Relaxed structures: SrTiP2O8

In SrTiP2O8, every P atom was replaced by N, As or Sb. Each began in the structure of SrTiP2O8, and the atoms and the lattice relaxed within its symmetry.

SrTiP2O8 (C2/c), relaxed in r2SCAN (VASP):
{"group": "C2/c", "cell": {"a": 16.508, "b": 5.184, "c": 8.151, "beta": 116.66}, "sites": [["O", "8f", 0.0483, 0.282, 0.1039], ["O", "8f", 0.1456, 0.0222, 0.8524], ["O", "8f", 0.1653, 0.4589, 0.3982], ["O", "8f", 0.2161, 0.2308, 0.1916], ["P", "8f", 0.1422, 0.2375, 0.2558], ["Sr", "4e", 0, 0.3151, 0.75], ["Ti", "4c", 0.25, 0.25, 0]]}

SrTiP2O8 (C2/c), relaxed in PBEsol (GPAW):
{"group": "C2/c", "cell": {"a": 16.523, "b": 5.2, "c": 8.185, "beta": 117.04}, "sites": [["O", "8f", 0.0468, 0.2856, 0.1007], ["O", "8f", 0.1442, 0.0265, 0.8503], ["O", "8f", 0.1658, 0.4582, 0.4003], ["O", "8f", 0.217, 0.2289, 0.1914], ["P", "8f", 0.1418, 0.2364, 0.2549], ["Sr", "4e", 0, 0.3228, 0.75], ["Ti", "4c", 0.25, 0.25, 0]]}

SrTiN2O8 (C2/c), relaxed in PBEsol (GPAW):
{"group": "C2/c", "cell": {"a": 16.225, "b": 4.809, "c": 7.782, "beta": 115.55}, "sites": [["N", "8f", 0.1426, 0.24, 0.2516], ["O", "8f", 0.061, 0.2921, 0.1164], ["O", "8f", 0.1425, 0.0182, 0.8327], ["O", "8f", 0.1635, 0.4382, 0.4002], ["O", "8f", 0.2098, 0.2413, 0.1935], ["Sr", "4e", 0, 0.3077, 0.75], ["Ti", "4c", 0.25, 0.25, 0]]}

SrTiAs2O8 (C2/c), relaxed in PBEsol (GPAW):
{"group": "C2/c", "cell": {"a": 16.716, "b": 5.446, "c": 8.329, "beta": 117.24}, "sites": [["As", "8f", 0.1435, 0.2343, 0.2604], ["O", "8f", 0.0406, 0.2936, 0.0921], ["O", "8f", 0.1417, 0.0421, 0.8604], ["O", "8f", 0.1666, 0.468, 0.4172], ["O", "8f", 0.2295, 0.2235, 0.2043], ["Sr", "4e", 0, 0.3303, 0.75], ["Ti", "4c", 0.25, 0.25, 0]]}

SrTiSb2O8 (C2/c), relaxed in PBEsol (GPAW):
{"group": "C2/c", "cell": {"a": 16.849, "b": 5.739, "c": 8.526, "beta": 118.42}, "sites": [["O", "8f", 0.0318, 0.2971, 0.0828], ["O", "8f", 0.1386, 0.0604, 0.8686], ["O", "8f", 0.1704, 0.4729, 0.4313], ["O", "8f", 0.2414, 0.2215, 0.2128], ["Sb", "8f", 0.1453, 0.2261, 0.2644], ["Sr", "4e", 0, 0.3419, 0.75], ["Ti", "4c", 0.25, 0.25, 0]]}

SrTiAs2O8 (C2/c), held on the lattice of SrTiP2O8, relaxed in r2SCAN (VASP):
{"group": "C2/c", "cell": {"a": 16.505, "b": 5.185, "c": 8.151, "beta": 116.65}, "sites": [["As", "8f", 0.1422, 0.2315, 0.2585], ["O", "8f", 0.0393, 0.2849, 0.0908], ["O", "8f", 0.1396, 0.0497, 0.8617], ["O", "8f", 0.1654, 0.4612, 0.4228], ["O", "8f", 0.2307, 0.2177, 0.2097], ["Sr", "4e", 0, 0.324, 0.75], ["Ti", "4c", 0.25, 0.25, 0]]}

SrTiAs2O8 (C2/c), held on the lattice of SrTiP2O8, relaxed in PBEsol (GPAW):
{"group": "C2/c", "cell": {"a": 16.522, "b": 5.2, "c": 8.186, "beta": 117.04}, "sites": [["As", "8f", 0.1425, 0.2304, 0.258], ["O", "8f", 0.0388, 0.2889, 0.0881], ["O", "8f", 0.1383, 0.0534, 0.8598], ["O", "8f", 0.1661, 0.4601, 0.4251], ["O", "8f", 0.2321, 0.2159, 0.2102], ["Sr", "4e", 0, 0.3304, 0.75], ["Ti", "4c", 0.25, 0.25, 0]]}
